Relaxed structures: PtNi5

Films of PtNi5 with (100) faces were cut to different thicknesses. Each has the bulk's composition, and bare surfaces. The in-plane lattice was held at the bulk's, and all atoms relaxed.

PtNi5 (Cmmm), spin-polarized, relaxed in PBE (VASP):
{"group": "Cmmm", "cell": {"a": 3.617, "b": 10.786, "c": 3.618}, "sites": [["Ni", "2a", 0, 0, 0], ["Ni", "4i", 0, 0.329, 0], ["Ni", "4j", 0, 0.1709, 0.5], ["Pt", "2c", 0, 0.5, 0.5]]}

The (100) surface of PtNi5 (Cmmm), 3.6 Å film, spin-polarized, relaxed in PBE (VASP):
12
Lattice="3.6178 0 0 0 10.786 0 0 0 14.8086" pbc="T T F"
Pt 1.809 0 6.458
Ni 0 1.845 6.574
Ni 1.809 3.582 6.605
Ni 0 5.393 6.606
Ni 1.809 7.204 6.605
Ni 0 8.941 6.574
Ni 0 0 8.202
Ni 1.809 1.811 8.204
Ni 0 3.548 8.234
Ni 0 7.238 8.234
Ni 1.809 8.975 8.204
Pt 1.809 5.393 8.35

The (100) surface of PtNi5 (Cmmm), 5.4 Å film, spin-polarized, relaxed in PBE (VASP):
18
Lattice="3.6178 0 0 0 10.786 0 0 0 16.6172" pbc="T T F"
Pt 1.809 0 6.469
Ni 0 5.393 6.543
Ni 0 1.834 6.6
Ni 1.809 3.532 6.595
Ni 1.809 7.254 6.595
Ni 0 8.952 6.6
Ni 0 0 8.309
Ni 1.809 1.804 8.309
Ni 0 3.558 8.309
Pt 1.809 5.393 8.309
Ni 0 7.227 8.309
Ni 1.809 8.982 8.309
Ni 0 1.834 10.017
Ni 1.809 3.532 10.022
Ni 1.809 7.254 10.022
Ni 0 8.952 10.017
Pt 1.809 0 10.148
Ni 0 5.393 10.075

The (100) surface of PtNi5 (Cmmm), 7.2 Å film, spin-polarized, relaxed in PBE (VASP):
24
Lattice="3.6178 0 0 0 10.786 0 0 0 18.4258" pbc="T T F"
Pt 1.809 0 6.483
Ni 0 5.393 6.526
Ni 0 1.833 6.61
Ni 1.809 3.522 6.583
Ni 1.809 7.264 6.583
Ni 0 8.953 6.61
Ni 0 0 8.3
Ni 1.809 1.822 8.319
Ni 0 3.554 8.305
Pt 1.809 5.393 8.266
Ni 0 7.232 8.305
Ni 1.809 8.964 8.319
Ni 0 1.839 10.121
Ni 1.809 3.571 10.107
Ni 0 5.393 10.126
Ni 1.809 7.215 10.107
Ni 0 8.947 10.121
Pt 1.809 0 10.159
Ni 1.809 1.871 11.843
Ni 0 3.56 11.816
Ni 0 7.226 11.816
Ni 1.809 8.915 11.843
Ni 0 0 11.9
Pt 1.809 5.393 11.943
